Relaxed structures: MgLaSi2

In MgLaSi2, one La atom in 8 was replaced by Zr, Gd or Hf. All runs used one cell of 32 atoms, in which the atoms and the lattice relaxed.

MgLaSi2 (I41/amd), relaxed in PBEsol:
{"group": "I4_1/amd", "origin": 2, "cell": {"a": 4.275, "c": 36.756}, "sites": [["La", "8e", 0, 0.25, 0.7979], ["Mg", "8e", 0, 0.25, 0.125], ["Si", "8e", 0, 0.25, 0.2642], ["Si", "8e", 0, 0.25, 0.3272]]}

MgLaSi2 (I41/amd), relaxed in HSE06:
{"group": "I4_1/amd", "origin": 2, "cell": {"a": 4.317, "c": 36.815}, "sites": [["La", "8e", 0, 0.25, 0.7982], ["Mg", "8e", 0, 0.25, 0.1251], ["Si", "8e", 0, 0.25, 0.264], ["Si", "8e", 0, 0.25, 0.327]]}

Zr substituting for La in MgLaSi2 (I41/amd), 1 in 8, relaxed in PBEsol:
32
Lattice="-4.2565 4.2191 0 -4.2566 -4.2192 0 -2.1283 -2.1096 18.3209" pbc="T T T"
Si -6.385 -2.11 1.715
Si -2.128 -2.11 1.715
La -4.257 -4.219 2.818
La -4.257 0 2.814
Si -6.385 -2.11 4.039
Si -2.128 -2.11 4.039
Si -6.388 0 5.108
Si -2.125 0 5.108
La -4.257 -2.109 6.337
La -4.256 2.109 6.337
Si -6.385 -0.001 7.425
Si -2.128 0.001 7.425
Mg -4.257 -4.219 9.185
Mg -6.385 -2.11 9.191
Mg -2.128 -2.11 9.186
Mg -4.257 0 9.184
Si -6.385 -4.21 10.953
Si -6.385 -0.009 10.953
La -8.539 -2.11 12.035
La -4.231 -2.11 12.035
Si -6.385 -4.135 13.282
Si -6.385 -0.084 13.282
Si -4.257 -4.219 14.283
Si -4.257 0 14.283
Zr -6.385 -2.11 15.316
La -2.128 -2.11 15.495
Si -4.257 -4.219 16.56
Si -4.257 0 16.559
Mg -6.385 -4.21 18.278
Mg -8.513 -2.11 18.28
Mg -4.256 -2.11 18.28
Mg -6.385 -0.009 18.278

Zr substituting for La in MgLaSi2 (I41/amd), 1 in 8, relaxed in r2SCAN:
32
Lattice="-4.3146 4.2747 0 -4.3147 -4.2748 0 -2.1574 -2.1374 18.3811" pbc="T T T"
Si -6.472 -2.137 1.722
Si -2.157 -2.137 1.722
La -4.315 -4.275 2.813
La -4.315 0 2.817
Si -6.472 -2.137 4.055
Si -2.157 -2.137 4.055
Si -6.476 0.001 5.118
Si -2.154 -0.001 5.118
La -4.315 -2.137 6.368
La -4.314 2.137 6.368
Si -6.473 -0.001 7.444
Si -2.156 0.001 7.444
Mg -4.315 -4.275 9.219
Mg -6.472 -2.137 9.222
Mg -2.157 -2.137 9.216
Mg -4.315 0 9.219
Si -6.472 -4.264 10.999
Si -6.472 -0.011 10.999
La -8.657 -2.137 12.066
La -4.287 -2.137 12.066
Si -6.472 -4.181 13.34
Si -6.472 -0.094 13.34
Si -4.315 -4.275 14.331
Si -4.315 0 14.33
Zr -6.472 -2.137 15.367
La -2.157 -2.137 15.557
Si -4.315 -4.275 16.61
Si -4.315 0 16.609
Mg -6.472 -4.264 18.328
Mg -8.625 -2.138 18.335
Mg -4.319 -2.137 18.335
Mg -6.472 -0.01 18.328

Zr substituting for La in MgLaSi2 (I41/amd), 1 in 8, relaxed in HSE06:
32
Lattice="-4.2975 4.2585 0 -4.2977 -4.2587 0 -2.1488 -2.1293 18.3442" pbc="T T T"
Si -6.446 -2.129 1.72
Si -2.149 -2.129 1.721
La -4.298 -4.259 2.813
La -4.298 0 2.814
Si -6.446 -2.129 4.048
Si -2.149 -2.129 4.048
Si -6.451 0.001 5.108
Si -2.145 -0.001 5.108
La -4.298 -2.129 6.351
La -4.297 2.128 6.351
Si -6.447 -0.001 7.429
Si -2.148 0.001 7.429
Mg -4.298 -4.259 9.2
Mg -6.446 -2.129 9.202
Mg -2.149 -2.129 9.197
Mg -4.298 0 9.199
Si -6.447 -4.249 10.975
Si -6.446 -0.01 10.975
La -8.623 -2.13 12.045
La -4.27 -2.129 12.045
Si -6.447 -4.165 13.309
Si -6.446 -0.094 13.309
Si -4.298 -4.259 14.301
Si -4.298 0 14.301
Zr -6.446 -2.129 15.33
La -2.149 -2.129 15.523
Si -4.298 -4.259 16.576
Si -4.298 0 16.575
Mg -6.447 -4.252 18.294
Mg -8.595 -2.13 18.302
Mg -4.298 -2.129 18.302
Mg -6.446 -0.007 18.294

Gd substituting for La in MgLaSi2 (I41/amd), 1 in 8, spin-polarized, relaxed in PBEsol:
32
Lattice="-4.2657 4.2533 0 -4.2657 -4.2533 0 -2.1329 -2.1267 18.3565" pbc="T T T"
Si -6.399 -2.127 1.74
Si -2.133 -2.127 1.74
La -4.266 -4.253 2.82
La -4.266 0 2.821
Si -6.399 -2.127 4.059
Si -2.133 -2.127 4.058
Si -6.4 0 5.112
Si -2.131 0 5.112
La -4.266 -2.126 6.35
La -4.266 2.126 6.35
Si -6.399 0 7.429
Si -2.133 0 7.429
Mg -4.266 -4.253 9.187
Mg -6.399 -2.127 9.191
Mg -2.133 -2.127 9.189
Mg -4.266 0 9.187
Si -6.399 -4.251 10.948
Si -6.399 -0.003 10.948
La -8.539 -2.127 12.023
La -4.258 -2.127 12.023
Si -6.399 -4.221 13.269
Si -6.399 -0.032 13.269
Si -4.266 -4.253 14.299
Si -4.266 0 14.299
Gd -6.399 -2.127 15.498
La -2.133 -2.127 15.528
Si -4.266 -4.253 16.597
Si -4.266 0 16.597
Mg -6.399 -4.243 18.336
Mg -8.53 -2.127 18.336
Mg -4.267 -2.127 18.336
Mg -6.399 -0.01 18.336

Gd substituting for La in MgLaSi2 (I41/amd), 1 in 8, spin-polarized, relaxed in r2SCAN:
32
Lattice="-4.3239 4.3103 0 -4.3239 -4.3103 0 -2.1619 -2.1552 18.4285" pbc="T T T"
Si -6.486 -2.155 1.752
Si -2.162 -2.155 1.752
La -4.324 -4.31 2.819
La -4.324 0 2.823
Si -6.486 -2.155 4.079
Si -2.162 -2.155 4.079
Si -6.487 0 5.125
Si -2.16 0 5.125
La -4.324 -2.155 6.385
La -4.324 2.155 6.385
Si -6.486 0 7.451
Si -2.162 0 7.451
Mg -4.324 -4.31 9.226
Mg -6.486 -2.155 9.224
Mg -2.162 -2.155 9.222
Mg -4.324 0 9.226
Si -6.486 -4.307 11
Si -6.486 -0.004 11
La -8.655 -2.155 12.062
La -4.317 -2.155 12.062
Si -6.486 -4.279 13.329
Si -6.486 -0.031 13.329
Si -4.324 -4.31 14.351
Si -4.324 0 14.351
Gd -6.486 -2.155 15.571
La -2.162 -2.155 15.6
Si -4.324 -4.31 16.656
Si -4.324 0 16.656
Mg -6.486 -4.3 18.403
Mg -8.643 -2.155 18.408
Mg -4.328 -2.155 18.408
Mg -6.486 -0.01 18.403

Hf substituting for La in MgLaSi2 (I41/amd), 1 in 8, relaxed in PBEsol:
32
Lattice="-4.2591 4.2141 0 -4.2591 -4.214 0 -2.1295 -2.107 18.309" pbc="T T T"
Si -6.389 -2.107 1.709
Si -2.13 -2.107 1.709
La -4.259 -4.214 2.813
La -4.259 0 2.809
Si -6.389 -2.107 4.033
Si -2.13 -2.107 4.032
Si -6.392 0 5.106
Si -2.126 0 5.106
La -4.259 -2.106 6.334
La -4.259 2.106 6.334
Si -6.39 -0.001 7.423
Si -2.128 0.001 7.423
Mg -4.259 -4.214 9.183
Mg -6.389 -2.107 9.189
Mg -2.13 -2.107 9.185
Mg -4.259 0 9.182
Si -6.389 -4.203 10.952
Si -6.389 -0.011 10.952
La -8.546 -2.107 12.032
La -4.231 -2.107 12.032
Si -6.389 -4.117 13.282
Si -6.388 -0.097 13.282
Si -4.259 -4.214 14.273
Si -4.259 0 14.273
Hf -6.389 -2.107 15.292
La -2.13 -2.107 15.483
Si -4.259 -4.214 16.546
Si -4.259 0 16.545
Mg -6.389 -4.193 18.259
Mg -8.526 -2.107 18.264
Mg -4.252 -2.107 18.264
Mg -6.389 -0.021 18.259

Hf substituting for La in MgLaSi2 (I41/amd), 1 in 8, relaxed in r2SCAN:
32
Lattice="-4.3181 4.2681 0 -4.318 -4.2679 0 -2.159 -2.134 18.3673" pbc="T T T"
Si -6.477 -2.134 1.716
Si -2.159 -2.134 1.716
La -4.318 -4.268 2.807
La -4.318 0 2.812
Si -6.477 -2.134 4.049
Si -2.159 -2.134 4.048
Si -6.481 0.001 5.115
Si -2.155 -0.001 5.115
La -4.318 -2.133 6.365
La -4.318 2.133 6.365
Si -6.478 -0.001 7.441
Si -2.158 0.001 7.441
Mg -4.318 -4.268 9.216
Mg -6.477 -2.134 9.219
Mg -2.159 -2.134 9.214
Mg -4.318 0 9.216
Si -6.477 -4.254 10.999
Si -6.477 -0.014 10.999
La -8.668 -2.134 12.061
La -4.286 -2.134 12.061
Si -6.477 -4.156 13.342
Si -6.477 -0.112 13.342
Si -4.318 -4.268 14.319
Si -4.318 0 14.318
Hf -6.477 -2.134 15.335
La -2.159 -2.134 15.544
Si -4.318 -4.268 16.594
Si -4.318 0 16.593
Mg -6.477 -4.245 18.306
Mg -8.638 -2.134 18.317
Mg -4.316 -2.134 18.317
Mg -6.477 -0.023 18.306

Hf substituting for La in MgLaSi2 (I41/amd), 1 in 8, relaxed in HSE06:
32
Lattice="-4.3008 4.2551 0 -4.3007 -4.255 0 -2.1503 -2.1275 18.3223" pbc="T T T"
Si -6.451 -2.127 1.714
Si -2.15 -2.128 1.715
La -4.301 -4.255 2.807
La -4.301 0 2.809
Si -6.451 -2.127 4.042
Si -2.15 -2.128 4.041
Si -6.455 0.001 5.102
Si -2.146 -0.001 5.102
La -4.301 -2.127 6.346
La -4.301 2.127 6.346
Si -6.452 -0.001 7.423
Si -2.149 0.001 7.423
Mg -4.301 -4.255 9.192
Mg -6.451 -2.127 9.194
Mg -2.15 -2.128 9.19
Mg -4.301 0 9.191
Si -6.451 -4.242 10.967
Si -6.451 -0.013 10.967
La -8.633 -2.128 12.034
La -4.27 -2.127 12.034
Si -6.451 -4.148 13.302
Si -6.451 -0.107 13.302
Si -4.301 -4.255 14.281
Si -4.301 0 14.28
Hf -6.451 -2.127 15.303
La -2.15 -2.128 15.502
Si -4.301 -4.255 16.553
Si -4.301 0 16.552
Mg -6.451 -4.236 18.267
Mg -8.608 -2.128 18.278
Mg -4.295 -2.127 18.278
Mg -6.451 -0.019 18.267
